Relaxed structures: MnFe11Pt2Pd2

Biaxial strain was applied to MnFe11Pt2Pd2 in the (100) plane. Positive strain is tensile. Indices refer to the conventional cell of the ordered crystal (Amm2). The atoms and the rest of the lattice relaxed, so that the only stress is the imposed one.

MnFe11Pt2Pd2 (Amm2), -0.8% biaxial strain in the (100) plane, spin-polarized, relaxed in PBEsol (VASP):
{"group": "Amm2", "cell": {"a": 3.85, "b": 14.795, "c": 6.973}, "sites": [["Fe", "2a", 0, 0, 0.1235], ["Fe", "2b", 0.5, 0, 0.3605], ["Fe", "2b", 0.5, 0, 0.888], ["Fe", "4d", 0, 0.249, 0.6253], ["Fe", "4e", 0.5, 0.127, 0.6256], ["Fe", "4e", 0.5, 0.1286, 0.1245], ["Fe", "4e", 0.5, 0.2487, 0.3753], ["Mn", "2a", 0, 0, 0.6259], ["Pd", "4d", 0, 0.1244, 0.3732], ["Pt", "4d", 0, 0.126, 0.8771]]}

MnFe11Pt2Pd2 (Amm2), -1.6% biaxial strain in the (100) plane, spin-polarized, relaxed in PBEsol (VASP):
{"group": "Amm2", "cell": {"a": 3.89, "b": 14.676, "c": 6.917}, "sites": [["Fe", "2a", 0, 0, 0.1238], ["Fe", "2b", 0.5, 0, 0.3613], ["Fe", "2b", 0.5, 0, 0.8872], ["Fe", "4d", 0, 0.2489, 0.6253], ["Fe", "4e", 0.5, 0.1266, 0.6257], ["Fe", "4e", 0.5, 0.1283, 0.1245], ["Fe", "4e", 0.5, 0.2487, 0.3754], ["Mn", "2a", 0, 0, 0.6255], ["Pd", "4d", 0, 0.1245, 0.3731], ["Pt", "4d", 0, 0.126, 0.8772]]}

MnFe11Pt2Pd2 (Amm2), -2.4% biaxial strain in the (100) plane, spin-polarized, relaxed in PBEsol (VASP):
{"group": "Amm2", "cell": {"a": 3.928, "b": 14.557, "c": 6.861}, "sites": [["Fe", "2a", 0, 0, 0.1242], ["Fe", "2b", 0.5, 0, 0.3624], ["Fe", "2b", 0.5, 0, 0.886], ["Fe", "4d", 0, 0.2488, 0.6253], ["Fe", "4e", 0.5, 0.1262, 0.6257], ["Fe", "4e", 0.5, 0.128, 0.1244], ["Fe", "4e", 0.5, 0.2488, 0.3754], ["Mn", "2a", 0, 0, 0.6252], ["Pd", "4d", 0, 0.1245, 0.3729], ["Pt", "4d", 0, 0.1259, 0.8773]]}

MnFe11Pt2Pd2 (Amm2), -2.4% biaxial strain in the (100) plane, other dimensions held, spin-polarized, relaxed in PBEsol (VASP):
{"group": "Amm2", "cell": {"a": 3.81, "b": 14.557, "c": 6.861}, "sites": [["Fe", "2a", 0, 0, 0.1248], ["Fe", "2b", 0.5, 0, 0.3642], ["Fe", "2b", 0.5, 0, 0.8853], ["Fe", "4d", 0, 0.2492, 0.6251], ["Fe", "4e", 0.5, 0.1269, 0.6249], ["Fe", "4e", 0.5, 0.128, 0.1251], ["Fe", "4e", 0.5, 0.2489, 0.3753], ["Mn", "2a", 0, 0, 0.6249], ["Pd", "4d", 0, 0.1246, 0.3735], ["Pt", "4d", 0, 0.1256, 0.8765]]}
